Relaxed structures: Ga2Al3P5

In Ga2Al3P5, one P atom in 25 (site 1 of 3) was replaced by S or Ge. All runs used one cell of 50 atoms, in which the atoms and the lattice relaxed.

Ga2Al3P5 (I-4m2), relaxed in r2SCAN+rVV10:
{"group": "I-4m2", "cell": {"a": 3.859, "c": 27.282}, "sites": [["Al", "2b", 0, 0, 0.5], ["Al", "4e", 0, 0, 0.3002], ["Ga", "4e", 0, 0, 0.0999], ["P", "2c", 0, 0.5, 0.25], ["P", "4f", 0, 0.5, 0.0499], ["P", "4f", 0, 0.5, 0.6498]]}

S substituting for P (site 1 of 3) in Ga2Al3P5 (I-4m2), 1 in 25, relaxed in r2SCAN:
50
Lattice="-3.8737 -7.7263 0 7.7475 -3.8632 0 -1.9369 5.7948 13.625" pbc="T T T"
Al -3.874 -7.713 0.027
Al 0.004 -7.703 0.011
Al 3.87 -7.75 0.011
Al 0.001 -3.877 0.027
Al 3.874 -3.863 0.011
P -1.937 -7.738 1.354
P 1.937 -7.726 1.361
P -1.937 -3.851 1.354
P 1.936 -3.85 1.357
P 5.812 -3.876 1.357
Ga 1.941 -9.659 2.725
Ga -1.937 -5.795 2.718
Ga 1.933 -5.794 2.725
Ga -1.938 -1.933 2.74
Ga 1.938 -1.93 2.74
P -3.871 -5.794 4.08
P -0.003 -5.795 4.08
P 3.869 -5.791 4.084
P 0 -1.932 4.091
P 3.878 -1.936 4.084
Al -3.872 -3.863 5.446
Al 3.872 -0.001 5.446
Al -0.001 -3.866 5.452
Al 3.874 -3.863 5.454
Al 0.001 0.003 5.452
P 1.937 -7.726 6.805
P -1.938 -3.863 6.815
P 1.937 -3.862 6.817
P -1.937 -0.001 6.817
P 1.938 0 6.815
Al 1.935 -5.799 8.165
Al -1.935 -1.934 8.176
Al 1.935 -1.929 8.176
Al 5.812 -1.927 8.165
Al 1.937 1.932 8.174
P 0.007 -5.786 9.542
P -3.883 -1.922 9.541
P 0 -1.932 9.541
P 3.883 -1.942 9.541
P -0.007 1.923 9.542
Ga -3.761 -3.862 10.839
Ga 3.761 -0.001 10.839
Ga 0 -3.855 10.903
Ga -3.874 0 10.913
Ga 0 -0.008 10.903
P -1.926 -3.853 12.284
P 1.935 -3.886 12.258
P -1.935 0.023 12.258
P 1.926 -0.01 12.284
S -1.937 3.863 12.267

S substituting for P (site 1 of 3) in Ga2Al3P5 (I-4m2), 1 in 25, relaxed in PBEsol:
50
Lattice="-3.8654 -7.7126 0 7.7309 -3.8564 0 -1.9327 5.7845 13.6002" pbc="T T T"
Al -3.866 -7.701 0.025
Al 0.005 -7.687 0.011
Al 3.861 -7.739 0.011
Al 0.001 -3.868 0.025
Al 3.865 -3.856 0.011
P -1.932 -7.726 1.354
P 1.933 -7.713 1.362
P 5.799 -3.87 1.358
P -1.933 -3.843 1.354
P 1.932 -3.842 1.358
Ga 1.938 -9.642 2.719
Ga -1.933 -5.784 2.711
Ga 1.928 -5.783 2.719
Ga -1.934 -1.929 2.736
Ga 1.934 -1.927 2.736
P -3.862 -5.784 4.069
P -0.004 -5.785 4.069
P 3.86 -5.78 4.074
P 0 -1.928 4.082
P 3.871 -1.933 4.074
Al -3.864 -3.856 5.435
Al -0.001 -3.86 5.442
Al 3.865 -3.856 5.444
Al 0.001 0.004 5.442
Al 3.864 0 5.435
P 1.933 -7.713 6.792
P -1.934 -3.857 6.803
P 1.933 -3.854 6.804
P -1.933 -0.002 6.804
P 1.934 0.001 6.803
Al 1.931 -5.789 8.148
Al 5.8 -1.924 8.148
Al -1.932 -1.932 8.163
Al 1.932 -1.924 8.163
Al 1.933 1.928 8.161
P 0.008 -5.774 9.527
P -3.876 -1.917 9.525
P 0 -1.928 9.525
P 3.876 -1.939 9.525
P -0.008 1.918 9.527
Ga -3.76 -3.855 10.824
Ga 3.76 -0.001 10.824
Ga -0.003 -3.847 10.883
Ga -3.865 0 10.892
Ga 0.003 -0.009 10.883
P 1.929 -3.88 12.232
P -1.929 0.024 12.232
S -1.933 3.856 12.236
P -1.923 -3.845 12.262
P 1.923 -0.011 12.262

S substituting for P (site 1 of 3) in Ga2Al3P5 (I-4m2), 1 in 25, relaxed in r2SCAN+rVV10:
50
Lattice="-3.8652 -7.7101 0 7.7305 -3.8551 0 -1.9326 5.7826 13.5957" pbc="T T T"
Al -3.866 -7.698 0.025
Al 0.004 -7.686 0.011
Al 3.861 -7.734 0.011
Al 0.001 -3.868 0.025
Al 3.865 -3.855 0.011
P -1.933 -7.723 1.351
P 1.933 -7.71 1.359
P 5.799 -3.869 1.354
P -1.932 -3.843 1.351
P 1.931 -3.841 1.354
Ga 1.937 -9.639 2.718
Ga -1.933 -5.783 2.711
Ga 1.928 -5.782 2.718
Ga -1.933 -1.929 2.734
Ga 1.933 -1.926 2.734
P -3.862 -5.782 4.069
P -0.003 -5.783 4.069
P 3.86 -5.779 4.074
P 0 -1.928 4.081
P 3.87 -1.932 4.074
Al -3.864 -3.855 5.433
Al -0.001 -3.858 5.44
Al 3.865 -3.855 5.441
Al 0.001 0.003 5.44
Al 3.864 -0.001 5.433
P 1.933 -7.71 6.791
P -1.934 -3.855 6.8
P 1.933 -3.854 6.802
P -1.933 -0.001 6.802
P 1.934 0 6.8
Al 1.931 -5.787 8.148
Al 5.8 -1.923 8.148
Al -1.931 -1.93 8.16
Al 1.931 -1.925 8.16
Al 1.933 1.928 8.158
P 0.007 -5.774 9.524
P -3.875 -1.918 9.522
P 0 -1.928 9.522
P 3.875 -1.937 9.522
P -0.007 1.919 9.524
Ga -3.756 -3.854 10.818
Ga 3.756 -0.001 10.818
Ga -0.002 -3.847 10.88
Ga -3.865 0 10.89
Ga 0.002 -0.009 10.88
P 1.93 -3.878 12.23
P -1.93 0.023 12.23
S -1.933 3.855 12.237
P -1.923 -3.845 12.257
P 1.923 -0.01 12.257

Ge substituting for P (site 1 of 3) in Ga2Al3P5 (I-4m2), 1 in 25, spin-polarized, relaxed in r2SCAN:
50
Lattice="-3.8715 -7.7492 0 7.7544 -3.8803 0 -1.9414 5.8148 13.6921" pbc="T T T"
Al 3.88 -11.575 0.035
Al 0.005 -3.93 0.035
P 1.943 -7.753 1.37
P -1.923 -7.738 1.387
P -1.947 -3.887 1.387
P 1.952 -3.893 1.387
P 5.804 -3.863 1.387
Ga 1.953 -5.823 2.748
Ga -1.934 -1.934 2.733
Ga 1.936 -1.941 2.733
Ga 5.804 -1.933 2.748
Ga -1.935 -5.812 2.759
P -3.88 -5.812 4.112
P 0.011 -5.813 4.112
P 3.888 -5.82 4.112
P 0.001 -1.938 4.102
P 3.868 -1.936 4.112
Al 0.007 -7.751 5.477
Al 3.878 -7.754 5.477
Al 0.002 -3.873 5.471
Al 3.878 -3.878 5.473
Al 0 -0.003 5.471
P 1.943 -7.753 6.848
P -1.937 -3.869 6.838
P 1.938 -3.882 6.839
P -1.936 0.007 6.839
P 1.939 -0.006 6.838
Al -1.935 -5.812 8.2
Al 1.943 -5.816 8.223
Al -1.932 -1.93 8.21
Al 1.934 -1.946 8.21
Al -1.941 1.941 8.223
P -0.008 -5.803 9.566
P -3.862 -1.931 9.572
P 0.001 -1.938 9.583
P 3.864 -1.944 9.572
P 0.011 1.927 9.566
Ga -3.854 -3.881 10.941
Ga 3.878 -3.878 10.947
Ga 3.856 0.005 10.941
Ga 0.02 -3.879 10.951
Ga -0.018 0.003 10.951
P -1.91 -3.885 12.31
P 1.951 -3.847 12.323
P -1.948 -0.029 12.323
P 1.913 0.01 12.31
Ge -1.94 3.877 12.336
Al -1.939 -1.959 13.687
Al 1.941 -1.916 13.687
Al 1.937 1.937 13.686

Ge substituting for P (site 1 of 3) in Ga2Al3P5 (I-4m2), 1 in 25, spin-polarized, relaxed in PBEsol:
50
Lattice="-3.8673 -7.7359 0 7.7377 -3.8695 0 -1.9352 5.8027 13.6666" pbc="T T T"
Al 3.871 -11.548 0.033
Al 0 -3.926 0.033
P -1.922 -7.722 1.388
P 1.935 -7.737 1.369
P -1.945 -3.882 1.388
P 1.946 -3.885 1.384
P 5.792 -3.853 1.384
Ga 1.947 -5.811 2.743
Ga -1.93 -1.931 2.725
Ga 1.931 -1.937 2.725
Ga 5.791 -1.927 2.743
Ga -1.933 -5.802 2.756
P -3.877 -5.803 4.102
P 0.01 -5.801 4.102
P 3.88 -5.807 4.1
P 0 -1.934 4.091
P 3.858 -1.931 4.1
Al 0.004 -7.736 5.465
Al 3.867 -7.738 5.465
Al 0 -3.865 5.459
Al 3.869 -3.869 5.462
Al 0 -0.003 5.459
P 1.935 -7.737 6.835
P -1.935 -3.862 6.825
P 1.932 -3.876 6.827
P -1.931 0.008 6.827
P 1.936 -0.006 6.825
Al -1.933 -5.802 8.186
Al 1.937 -5.805 8.21
Al -1.928 -1.926 8.195
Al 1.929 -1.943 8.195
Al -1.937 1.937 8.21
P -0.011 -5.793 9.554
P -3.854 -1.929 9.557
P 0 -1.934 9.57
P 3.854 -1.94 9.557
P 0.011 1.925 9.554
Ga -3.845 -3.871 10.921
Ga 0.021 -3.872 10.932
Ga 3.869 -3.869 10.927
Ga -0.021 0.004 10.932
Ga 3.846 0.003 10.921
P -1.907 -3.88 12.283
P 1.947 -3.835 12.298
P -1.947 -0.033 12.298
P 1.908 0.011 12.283
Ge -1.935 3.869 12.313
Al -1.936 -1.959 13.662
Al 1.937 -1.909 13.662
Al 1.934 1.934 13.659

Ge substituting for P (site 1 of 3) in Ga2Al3P5 (I-4m2), 1 in 25, spin-polarized, relaxed in r2SCAN+rVV10:
50
Lattice="-3.8618 -7.7312 0 7.7379 -3.8728 0 -1.9381 5.802 13.6636" pbc="T T T"
Al 3.872 -11.55 0.035
Al 0.007 -3.921 0.035
P -1.917 -7.721 1.385
P 1.94 -7.736 1.368
P -1.941 -3.878 1.385
P 1.949 -3.885 1.385
P 5.792 -3.855 1.385
Ga 1.95 -5.81 2.742
Ga -1.929 -1.93 2.726
Ga 1.932 -1.937 2.726
Ga 5.791 -1.93 2.742
Ga -1.929 -5.799 2.753
P -3.871 -5.799 4.102
P 0.012 -5.8 4.102
P 3.881 -5.808 4.101
P 0.001 -1.934 4.091
P 3.86 -1.932 4.101
Al 0.008 -7.734 5.465
Al 3.871 -7.738 5.465
Al 0.003 -3.864 5.458
Al 3.87 -3.87 5.461
Al 0 -0.003 5.458
P 1.94 -7.736 6.834
P -1.932 -3.86 6.823
P 1.934 -3.874 6.825
P -1.931 0.007 6.825
P 1.935 -0.007 6.823
Al -1.929 -5.799 8.183
Al 1.94 -5.804 8.207
Al -1.928 -1.926 8.194
Al 1.93 -1.941 8.194
Al -1.937 1.937 8.207
P -0.008 -5.79 9.548
P 0.011 1.923 9.548
P -3.853 -1.927 9.554
P 0.001 -1.934 9.565
P 3.856 -1.94 9.554
Ga -3.845 -3.873 10.919
Ga 0.022 -3.87 10.929
Ga 3.87 -3.87 10.925
Ga -0.019 0.003 10.929
Ga 3.847 0.006 10.919
P -1.906 -3.877 12.283
P 1.947 -3.839 12.297
P -1.944 -0.028 12.297
P 1.908 0.01 12.283
Ge -1.937 3.868 12.309
Al -1.934 -1.955 13.659
Al 1.937 -1.912 13.659
Al 1.932 1.932 13.657
